Relaxed structures: PdPtTe2

Films of PdPtTe2 with (11-20) faces were cut to different thicknesses. Each has the bulk's composition, and bare surfaces. The in-plane lattice was held at the bulk's, and all atoms relaxed.

The (11-20) surface of PdPtTe2 (P-3m1), 4.2 Å film, relaxed in PBEsol (VASP):
8
Lattice="5.6007 0 0 0 7.2477 0 0 0 15.0915" pbc="T T F"
Te 4.142 1.812 6.233
Te 1.458 5.436 6.233
Pd 0 0 7.545
Pt 2.8 0 7.546
Pd 0 3.624 7.546
Pt 2.8 3.624 7.546
Te 1.458 1.812 8.859
Te 4.142 5.436 8.859

The (11-20) surface of PdPtTe2 (P-3m1), 6.3 Å film, relaxed in PBEsol (VASP):
12
Lattice="5.6007 0 0 0 7.2477 0 0 0 17.183" pbc="T T F"
Te 4.103 1.34 6.542
Te 1.498 5.907 6.542
Pd 0 3.624 6.744
Pt 2.8 3.624 6.797
Pd 0 0 8.592
Pt 2.8 0 8.592
Te 1.361 2.29 8.592
Te 4.24 4.958 8.592
Pd 0 3.624 10.439
Pt 2.8 3.624 10.386
Te 4.103 1.34 10.641
Te 1.498 5.907 10.641

The (11-20) surface of PdPtTe2 (P-3m1), 8.4 Å film, relaxed in PBEsol (VASP):
16
Lattice="5.6007 0 0 0 7.2477 0 0 0 19.2745" pbc="T T F"
Te 4.121 1.4 6.465
Te 1.48 5.848 6.465
Pd 0 3.624 6.88
Pt 2.8 3.624 6.914
Pd 0 0 8.386
Pt 2.8 0 8.501
Te 1.398 2.347 8.776
Te 4.202 4.9 8.776
Te 4.202 1.276 10.499
Te 1.398 5.971 10.499
Pt 2.8 3.624 10.774
Pd 0 3.624 10.889
Pd 0 0 12.394
Pt 2.8 0 12.361
Te 1.48 2.224 12.81
Te 4.121 5.024 12.81

The (11-20) surface of PdPtTe2 (P-3m1), 10.5 Å film, relaxed in PBEsol (VASP):
20
Lattice="5.6007 0 0 0 7.2477 0 0 0 21.366" pbc="T T F"
Te 4.1 1.375 6.507
Te 1.5 5.873 6.507
Pd 0 3.624 6.763
Pt 2.8 3.624 6.847
Pd 0 0 8.39
Pt 2.8 0 8.551
Te 1.375 2.32 8.651
Te 4.226 4.928 8.651
Te 4.121 1.221 10.683
Pd 0 3.624 10.683
Pt 2.8 3.624 10.683
Te 1.48 6.027 10.683
Te 1.375 2.32 12.715
Te 4.226 4.928 12.715
Pt 2.8 0 12.815
Pd 0 0 12.976
Pt 2.8 3.624 14.519
Pd 0 3.624 14.603
Te 4.1 1.375 14.859
Te 1.5 5.873 14.859
